Ni6FeIr (P-3m1)

Ni6FeIr was built from Rh3Co (P63/mmc) by replacing Co by Ir, then making a 2 + 2 superlattice of Ir and Fe (0001) planes, then replacing Rh by Ni.

We optimised the atoms and lattice with plane-wave r2SCAN in VASP, keeping the symmetry. For comparison we relaxed it with PBEsol (VASP) and the machine-learned potential MACE-MPA-0.

Computing times, on virtual CPUs of a shared Intel Xeon server
Method | k-points | One run
r2SCAN (VASP) | 7×7×4 | not given
r2SCAN (GPAW) | 7×7×4 | 41 min on 8 CPUs
PBEsol (VASP) | 7×7×4 | not given
MACE-MPA-0 | n/a | under 1 s on 1 CPU
PBEsol+DMFT (w2dynamics) | 8×8×4 | not given
One run is the wall time to compute the 16-atom cell from scratch, at fixed geometry with those k-points, plus any analysis of its bands, orbitals and charges, which differs between methods. DMFT's k-points and times are for primitive cells, which can have fewer atoms, and one run covers its bands and all the iterations of its loop.

r2SCAN tends to overstate a metal's moments. The spins were started parallel, and another order may lie lower.

The crystal is trigonal (P-3m1). Its primitive cell in extended XYZ format, in Å:
16
Lattice="5.0414 0 0 -2.5207 4.366 0 0 0 8.1966" pbc="T T T"
Fe 2.521 1.455 3.087
Fe 0 2.911 5.109
Ir 2.521 1.455 7.149
Ir 0 2.911 1.047
Ni 0 1.448 3.094
Ni 0 1.435 7.148
Ni 2.521 2.931 1.048
Ni 2.521 2.918 5.103
Ni 3.798 0.718 1.048
Ni 3.787 0.724 5.103
Ni -1.267 3.642 3.094
Ni -1.278 3.648 7.148
Ni 1.267 3.642 3.094
Ni 1.278 3.648 7.148
Ni 1.243 0.718 1.048
Ni 1.254 0.724 5.103

Method | Formation energy (eV/atom) | Spin moment per atom (μB) | Volume per atom (Å³) | Bulk modulus (GPa)
r2SCAN | −0.043 | 1.08 | 11.28 | n/a
PBEsol | −0.013 | 0.88 | 11.04 | n/a
MACE-MPA-0 | −0.033 | n/a | 11.58 | 231

It has no band gap in r2SCAN, and the states at the Fermi level are mainly Ni d. Dynamical mean-field theory (PBEsol+DMFT in w2dynamics; U = 6.6 eV and J = 0.82 eV on Fe d; U = 8.5 eV and J = 0.93 eV on Ni d) describes the paramagnet at 600 K. Such results depend on U and J. The paramagnet is a metal whose carriers scatter off the localised d electrons of Fe, so no mass enhancement is given. It has unscreened d moments of up to 2.7 μB.

At 0 K, MACE-MPA-0 finds no imaginary vibration in a supercell of 64 atoms.